Ga2YB3As6 (P3m1)

This crystal was built from Ga2AlB3N6 (P3m1; itself made from BN by substitution) by replacing N by P, then replacing Al by In, then replacing P by As, then replacing In by Y.

Method
rev-vdW-DF2: plane-wave DFT (VASP), gave the structure

Computing times, on virtual CPUs of a shared server
Method | k-points | One run
rev-vdW-DF2 (VASP) | 10×10×2 | 2.5 min on 8 CPUs
One run is the wall time to compute the 12-atom cell from scratch, at fixed geometry with those k-points, plus any analysis of its bands, orbitals and charges, which differs between methods.

A machine-learned potential finds that this structure, once disturbed, distorts and gains at least 130 meV per atom. The density of states is a broadened average over interpolated bands, and can be 20% or more from the value at the Fermi level itself.

Structure
The crystal is trigonal (P3m1). Its primitive cell in POSCAR format:
Ga2YB3As6
1.0
3.494 0 0
-1.747 3.0259 0
0 0 20.0507
B As Y Ga
3 6 1 2
Direct
0 0 0.1951
0 0 0.1077
0 0 0.9131
0.6667 0.3333 0.0727
0.3333 0.6667 0.2294
0.6667 0.3333 0.3495
0.3333 0.6667 0.5584
0.6667 0.3333 0.7294
0.3333 0.6667 0.9443
0 0 0.4551
0 0 0.6368
0 0 0.8084

Properties
Method | Formation energy (eV/atom) | Volume per atom (Å³) | Density of states within 0.4 eV of E_F (states/eV per atom)
rev-vdW-DF2 | 0.077 | 17.67 | 0.51

It has no band gap in rev-vdW-DF2.

Stability
In rev-vdW-DF2 it is unstable against its elements.